Crystal record: GeSi2C2 (Imm2)

The starting structure is that of C (Fd-3m), with 1/5 of the C replaced by Ge and 2/5 of the C replaced by Si in one ordered arrangement.

Method
rev-vdW-DF2: plane-wave DFT (VASP), gave the structure

Computing times, on virtual CPUs of a shared server
Method | k-points | Work | Runs | Total CPU time
r2SCAN+rVV10 (VASP) | 9×9×9 or 10×10×10 | 2 cells of 10 atoms, fixed geometry | 6 | 7.5 h
This crystal was computed as one of a series. A total includes any relaxation, mostly from another method's geometry, and further runs for band edges, spin states, other properties or references, whose cells and meshes can differ.

A machine-learned potential finds that this structure, once disturbed, distorts and gains at least 100 meV per atom. The formation energy's elemental references include diamond-cubic C. The density of states is a broadened average over interpolated bands, and can be 20% or more from the value at the Fermi level itself.

Structure
data_GeSi2C2
_symmetry_space_group_name_H-M 'Imm2'
_symmetry_Int_Tables_number 44
_cell_length_a 2.938
_cell_length_b 2.939
_cell_length_c 31.387
_cell_angle_alpha 90
_cell_angle_beta 90
_cell_angle_gamma 90
loop_
_atom_site_label
_atom_site_fract_x
_atom_site_fract_y
_atom_site_fract_z
C1 0 0 0.0262
C2 0 0 0.767
C3 0 0.5 0.2393
C4 0 0 0.2112
Si1 0.5 0 0.3044
Si2 0.5 0 0.1747
Si3 0 0 0.6182
Si4 0 0.5 0.0583
Ge1 0 0.5 0.4812
Ge2 0 0 0.3694

Properties
Formation energy (eV/atom): rev-vdW-DF2 gives 0.576
Volume per atom (Å³): rev-vdW-DF2 gives 13.55
Density of states at E_F (states/eV per atom): rev-vdW-DF2 gives 0.18

It has no band gap in rev-vdW-DF2.

Stability
In rev-vdW-DF2 it is unstable against its elements.